Relaxed structures: BaZnGa2Al

In BaZnGa2Al, every Al atom was replaced by Mg, Si or Ge. Each began in the structure of BaZnGa2Al, and the atoms and the lattice relaxed within its symmetry.

BaZnGa2Al (I-4m2), relaxed in LDA (GPAW):
{"group": "I-4m2", "cell": {"a": 4.37, "c": 10.943}, "sites": [["Al", "2d", 0, 0.5, 0.75], ["Ba", "2a", 0, 0, 0], ["Ga", "4e", 0, 0, 0.3809], ["Zn", "2c", 0, 0.5, 0.25]]}

BaZnGa2Al (I-4m2), relaxed in BEEF-vdW (VASP):
{"group": "I-4m2", "cell": {"a": 4.512, "c": 11.287}, "sites": [["Al", "2d", 0, 0.5, 0.75], ["Ba", "2a", 0, 0, 0], ["Ga", "4e", 0, 0, 0.3802], ["Zn", "2c", 0, 0.5, 0.25]]}

BaZnGa2Al (I-4m2), relaxed in r2SCAN+rVV10 (our DFT code):
{"group": "I-4m2", "cell": {"a": 4.428, "c": 11.114}, "sites": [["Al", "2d", 0, 0.5, 0.75], ["Ba", "2a", 0, 0, 0], ["Ga", "4e", 0, 0, 0.3803], ["Zn", "2c", 0, 0.5, 0.25]]}

BaZnGa2Mg (I-4m2), relaxed in LDA (GPAW):
{"group": "I-4m2", "cell": {"a": 4.483, "c": 11.067}, "sites": [["Ba", "2a", 0, 0, 0], ["Ga", "4e", 0, 0, 0.384], ["Mg", "2d", 0, 0.5, 0.75], ["Zn", "2c", 0, 0.5, 0.25]]}

BaZnGa2Mg (I-4m2), relaxed in BEEF-vdW (VASP):
{"group": "I-4m2", "cell": {"a": 4.643, "c": 11.489}, "sites": [["Ba", "2a", 0, 0, 0], ["Ga", "4e", 0, 0, 0.3842], ["Mg", "2d", 0, 0.5, 0.75], ["Zn", "2c", 0, 0.5, 0.25]]}

BaZnGa2Si (I-4m2), relaxed in PBEsol (our DFT code):
{"group": "I-4m2", "cell": {"a": 4.456, "c": 10.468}, "sites": [["Ba", "2a", 0, 0, 0], ["Ga", "4e", 0, 0, 0.3766], ["Si", "2d", 0, 0.5, 0.75], ["Zn", "2c", 0, 0.5, 0.25]]}

BaZnGa2Si (I-4m2), relaxed in LDA (GPAW):
{"group": "I-4m2", "cell": {"a": 4.425, "c": 10.405}, "sites": [["Ba", "2a", 0, 0, 0], ["Ga", "4e", 0, 0, 0.3766], ["Si", "2d", 0, 0.5, 0.75], ["Zn", "2c", 0, 0.5, 0.25]]}

BaZnGa2Si (I-4m2), relaxed in BEEF-vdW (VASP):
{"group": "I-4m2", "cell": {"a": 4.577, "c": 10.697}, "sites": [["Ba", "2a", 0, 0, 0], ["Ga", "4e", 0, 0, 0.3757], ["Si", "2d", 0, 0.5, 0.75], ["Zn", "2c", 0, 0.5, 0.25]]}

BaZnGa2Ge (I-4m2), relaxed in LDA (GPAW):
{"group": "I-4m2", "cell": {"a": 4.489, "c": 10.397}, "sites": [["Ba", "2a", 0, 0, 0], ["Ga", "4e", 0, 0, 0.3774], ["Ge", "2d", 0, 0.5, 0.75], ["Zn", "2c", 0, 0.5, 0.25]]}

BaZnGa2Ge (I-4m2), relaxed in BEEF-vdW (VASP):
{"group": "I-4m2", "cell": {"a": 4.669, "c": 10.756}, "sites": [["Ba", "2a", 0, 0, 0], ["Ga", "4e", 0, 0, 0.3773], ["Ge", "2d", 0, 0.5, 0.75], ["Zn", "2c", 0, 0.5, 0.25]]}

BaZnGa2Ge (I-4m2), relaxed in r2SCAN+rVV10 (our DFT code):
{"group": "I-4m2", "cell": {"a": 4.548, "c": 10.544}, "sites": [["Ba", "2a", 0, 0, 0], ["Ga", "4e", 0, 0, 0.3776], ["Ge", "2d", 0, 0.5, 0.75], ["Zn", "2c", 0, 0.5, 0.25]]}

BaZnGa2Mg (I-4m2), held on the lattice of BaZnGa2Al, relaxed in r2SCAN (our DFT code):
{"group": "I-4m2", "cell": {"a": 4.448, "c": 11.171}, "sites": [["Ba", "2a", 0, 0, 0], ["Ga", "4e", 0, 0, 0.3847], ["Mg", "2d", 0, 0.5, 0.75], ["Zn", "2c", 0, 0.5, 0.25]]}

BaZnGa2Mg (I-4m2), held on the lattice of BaZnGa2Al, relaxed in PBEsol (our DFT code):
{"group": "I-4m2", "cell": {"a": 4.407, "c": 11.028}, "sites": [["Ba", "2a", 0, 0, 0], ["Ga", "4e", 0, 0, 0.3852], ["Mg", "2d", 0, 0.5, 0.75], ["Zn", "2c", 0, 0.5, 0.25]]}

BaZnGa2Mg (I-4m2), held on the lattice of BaZnGa2Al, relaxed in LDA (GPAW):
{"group": "I-4m2", "cell": {"a": 4.37, "c": 10.944}, "sites": [["Ba", "2a", 0, 0, 0], ["Ga", "4e", 0, 0, 0.3844], ["Mg", "2d", 0, 0.5, 0.75], ["Zn", "2c", 0, 0.5, 0.25]]}

BaZnGa2Mg (I-4m2), held on the lattice of BaZnGa2Al, relaxed in BEEF-vdW (VASP):
{"group": "I-4m2", "cell": {"a": 4.511, "c": 11.288}, "sites": [["Ba", "2a", 0, 0, 0], ["Ga", "4e", 0, 0, 0.3848], ["Mg", "2d", 0, 0.5, 0.75], ["Zn", "2c", 0, 0.5, 0.25]]}
